Relaxed structures: GaAl4P5

One point defect at a time was put into GaAl4P5: Al vacancy (site 1 of 2); Ga-on-P antisite (next to 4 Al); Ga interstitial. The perfect cell has 30 atoms. Its lattice was held, and the atoms relaxed.

A neutral Al vacancy (site 1 of 2) in GaAl4P5 (Imm2), 30-atom cell, spin-polarized, relaxed in PBEsol (VASP):
29
Lattice="-3.8653 0 -5.4628 -7.7305 0 5.4628 -1.9326 9.6612 -2.7314" pbc="T T T"
Al -7.727 7.735 -5.462
Al -3.866 7.744 -5.462
P -5.791 3.858 -4.109
P -9.651 7.725 -4.076
P -5.804 7.749 -4.078
Al -5.83 1.93 -2.728
Al -9.663 5.724 -2.738
Al -5.796 5.797 -2.726
Al -1.935 5.787 -2.727
P -7.82 1.921 -1.445
P -3.858 1.926 -1.368
P -11.598 5.799 -1.363
P -7.724 5.81 -1.346
P -3.873 5.779 -1.343
Ga -3.896 0.032 0.037
Ga -7.711 0.057 -0.003
Al -11.579 3.83 -0.042
Al -7.714 3.811 0.003
Al -3.904 3.83 0.047
Al -7.727 7.803 -0.001
P -9.664 0.001 1.343
P -1.926 0.009 1.344
P -5.799 0.165 1.439
P -5.811 3.7 1.449
P -9.666 3.864 1.353
P -9.665 7.733 1.368
Al -9.625 1.928 2.716
P -7.657 1.924 4.018
Ga -7.712 0.035 5.413

A neutral Ga-on-P antisite (next to 4 Al) in GaAl4P5 (Imm2), 30-atom cell, spin-polarized, relaxed in PBEsol (VASP):
30
Lattice="-3.8653 0 -5.4628 -7.7305 0 5.4628 -1.9326 9.6612 -2.7314" pbc="T T T"
Ga -5.813 9.646 -8.166
Al -7.732 7.724 -5.457
Al -3.876 7.746 -5.443
P -5.787 3.866 -4.101
P -5.808 7.745 -4.088
P -9.66 7.764 -4.092
Al -5.804 1.93 -2.743
Al -5.797 5.801 -2.743
Al -9.679 5.887 -2.671
P -7.733 1.914 -1.374
P -3.857 1.902 -1.399
P -7.714 5.803 -1.357
P -3.846 5.825 -1.406
P -11.589 9.65 -1.381
P -7.728 9.633 -1.371
P -3.881 9.652 -1.358
P -11.617 5.811 -1.332
Al -7.801 3.852 -0.051
Al -3.783 3.868 -0.095
Ga -7.72 0.007 0.008
Ga -3.868 0.008 0.006
Al -11.589 3.859 0.003
Al -7.72 7.726 0.012
P -9.672 3.863 1.381
Ga -5.766 3.868 1.373
P -9.657 7.75 1.357
Al -9.652 1.909 2.717
Al -9.643 5.819 2.711
Al -5.835 1.846 2.784
P -7.759 1.905 4.134

A neutral Ga interstitial in GaAl4P5 (Imm2), 30-atom cell, relaxed in PBEsol (VASP):
31
Lattice="-3.8653 0 -5.4628 -7.7305 0 5.4628 -1.9326 9.6612 -2.7314" pbc="T T T"
Ga -3.862 0 -5.454
Al -7.701 7.746 -5.496
Al -4.015 3.863 -5.342
P -9.671 7.848 -4.206
P -5.793 7.72 -4.118
P -5.892 3.864 -4.005
Al -9.649 5.996 -2.832
Ga -5.764 9.641 -2.77
Al -5.803 1.9 -2.71
Al -1.935 1.918 -2.729
Al -5.803 5.829 -2.712
Al -1.942 5.813 -2.729
P -7.733 9.553 -1.478
P -3.864 1.919 -1.367
Ga -9.657 3.871 -1.368
P -11.596 5.797 -1.372
P -3.868 5.801 -1.364
P -11.603 9.654 -1.364
P -7.734 1.937 -1.34
P -7.733 5.79 -1.343
Ga -7.774 0.012 -0.002
Al -3.843 3.86 -0.033
Al -11.588 7.727 0.002
Al -7.778 7.721 -0.006
Al -7.587 3.862 0.142
P -1.933 0.011 1.344
P -9.666 3.865 1.393
P -5.686 3.862 1.44
P -9.673 7.742 1.374
Al -5.785 1.733 2.642
P -7.726 1.925 4.098
